Relaxed structures: In2ScAlO6

One point defect at a time was put into In2ScAlO6: O vacancy (next to 3 Al); Sc vacancy. The perfect cell has 40 atoms. Its lattice was held, and the atoms relaxed.

A neutral O vacancy (next to 3 Al) in In2ScAlO6 (P-6m2), 40-atom cell, relaxed in PBEsol:
{"group": "P-6m2", "cell": {"a": 6.716, "c": 12.127}, "sites": [["Al", "1d", "1/3", "2/3", 0.5], ["Al", "3k", 0.3418, 0.1709, 0.5], ["In", "2g", 0, 0, 0.2597], ["In", "6n", 0.0003, 0.5002, 0.2624], ["O", "1a", 0, 0, 0], ["O", "2h", "1/3", "2/3", 0.3477], ["O", "2i", "2/3", "1/3", 0.1753], ["O", "3j", 0.5002, 0.0003, 0], ["O", "3k", 0.5021, 0.0043, 0.5], ["O", "6n", 0.1672, 0.3345, 0.1743], ["O", "6n", 0.3279, 0.164, 0.3476], ["Sc", "1e", "2/3", "1/3", 0], ["Sc", "3j", 0.1668, 0.3337, 0]]}

A neutral Sc vacancy in In2ScAlO6 (P-6m2), 40-atom cell, spin-polarized, relaxed in PBEsol:
{"group": "P-6", "cell": {"a": 6.716, "c": 12.127}, "sites": [["Al", "1d", "1/3", "2/3", 0.5], ["Al", "3k", 0.3312, 0.1655, 0.5], ["In", "2g", 0, 0, 0.2571], ["In", "6l", 0.4951, 0.4929, 0.2609], ["O", "1a", 0, 0, 0], ["O", "1b", 0, 0, 0.5], ["O", "2h", "1/3", "2/3", 0.3463], ["O", "2i", "2/3", "1/3", 0.1832], ["O", "3j", 0.009, 0.5817, 0], ["O", "3k", 0.5005, 0.4993, 0.5], ["O", "6l", 0.1561, 0.3366, 0.1723], ["O", "6l", 0.3263, 0.163, 0.347], ["Sc", "3j", 0.0869, 0.3238, 0]]}
